Computed properties of RbLiCaSe2 (I-4m2)

This crystal was built from RbLiMgSe2 (I-4m2) by replacing Mg by Ca.

Structure relaxed by HSE06 in the program VASP. Also run on that structure: TASK (GPAW). Relaxed separately: r2SCAN (VASP) and the machine-learned potential PET-OMAD-S.

Computing times, on virtual CPUs of a shared Intel Xeon server
Method | k-points | One run
HSE06 (VASP) | 5×5×5 | not given
r2SCAN (VASP) | 6×6×6 | not given
TASK (GPAW) | 6×6×6 | 3.2 min on 2 CPUs
DD-r2SCANH (VASP) | 3×3×3 | not given
PET-OMAD-S | n/a | under 1 s on 1 CPU
One run is the wall time to compute the 5-atom cell from scratch, at fixed geometry with those k-points, plus any analysis of its bands, orbitals and charges, which differs between methods. One run of DD-r2SCANH (VASP) leaves out the run for its permittivity. Semilocal runs correct the energies, forces and stresses of HSE06 (VASP) for a coarse k-mesh, and a single run's time leaves them out.

A machine-learned potential finds that this structure, once disturbed, distorts and gains at least 22 meV per atom. TASK is a meta-GGA for band gaps, whose exchange depends strongly on the kinetic energy density, with LDA correlation.

Property | Method and value
Band gap (eV) | HSE06 gives 3.45, r2SCAN gives 3.16, TASK gives 4.70
Formation energy (eV/atom) | HSE06 gives −1.546, r2SCAN gives −1.634, PET-OMAD-S gives −1.407
Volume per atom (Å³) | HSE06 gives 31.28, r2SCAN gives 30.93, PET-OMAD-S gives 29.83
Bulk modulus (GPa) | PET-OMAD-S gives 16
Harmonic-mean electron mass (m_e) | r2SCAN gives 0.309, TASK gives 0.777
Harmonic-mean hole mass (m_e) | r2SCAN gives 1.63, TASK gives 1.93
Shear modulus (GPa) | PET-OMAD-S gives 5
Highest TO phonon at Γ (cm⁻¹) | PET-OMAD-S gives 314

In HSE06 the gap is indirect; the conduction edge is mainly Se s and Rb s.

At 0 K, PBEsol in the program VASP finds no imaginary vibration at the zone centre.

The crystal is tetragonal, I-4m2 (No. 119), with a = 4.617 Å, c = 14.677 Å. Its sites are Li 2c (0, 1/2, 1/4); Ca 2d (1/2, 0, 1/4); Se 4e (0, 0, 0.3535); Rb 2a (0, 0, 0).